Relaxed structures: SrH4O3

Sheets with different numbers of (010) layers were taken from layered SrH4O3, stacked as in the bulk. Indices refer to the conventional cell of the ordered crystal (Pmc21). Each sheet stands free in vacuum, and its atoms and in-plane lattice relaxed.

A sheet of SrH4O3 (Pmc21), 1 layer, relaxed in PBE+D3(BJ) (VASP):
16
Lattice="6.7768 0 0 0 3.594 0 0 0 18.7754" pbc="T T F"
H 1.046 1.797 6.076
O 0.778 1.797 7.009
H 6.236 0.775 7.193
H 6.236 2.818 7.193
O 5.679 0 7.522
H 3.874 1.797 7.967
Sr 1.557 0 8.713
O 3.461 1.797 8.851
O 0.073 1.797 9.925
Sr 4.945 0 10.062
H 0.486 1.797 10.808
O 2.29 0 11.253
H 2.848 0.775 11.582
H 2.848 2.818 11.582
O 4.166 1.797 11.767
H 4.434 1.797 12.699

A sheet of SrH4O3 (Pmc21), 2 layers, relaxed in PBE+D3(BJ) (VASP):
32
Lattice="7.0179 0 0 0 3.7241 0 0 0 24.9071" pbc="T T F"
H 2.419 1.862 6.328
O 2.157 1.862 7.261
O 5.953 0 7.66
H 5.363 0.795 7.86
H 5.363 2.929 7.86
H 3.607 1.862 8.192
Sr 1.308 0 8.517
O 4.402 1.862 8.796
O 0.105 1.862 9.929
Sr 5.195 0 10.342
H 0.665 1.862 10.727
O 2.588 0 11.012
H 2.223 0.773 11.557
H 2.223 2.951 11.557
O 5.082 1.862 12.266
H 4.115 1.862 12.396
H 0.606 1.862 12.511
O 1.573 1.862 12.641
H 5.732 0.773 13.35
H 5.732 2.951 13.35
O 6.097 0 13.896
H 4.174 1.862 14.18
Sr 1.686 0 14.565
O 3.614 1.862 14.978
O 0.893 1.862 16.111
Sr 4.817 0 16.39
H 0.098 1.862 16.715
H 1.854 0.795 17.047
H 1.854 2.929 17.047
O 2.444 0 17.247
O 5.666 1.862 17.646
H 5.928 1.862 18.579
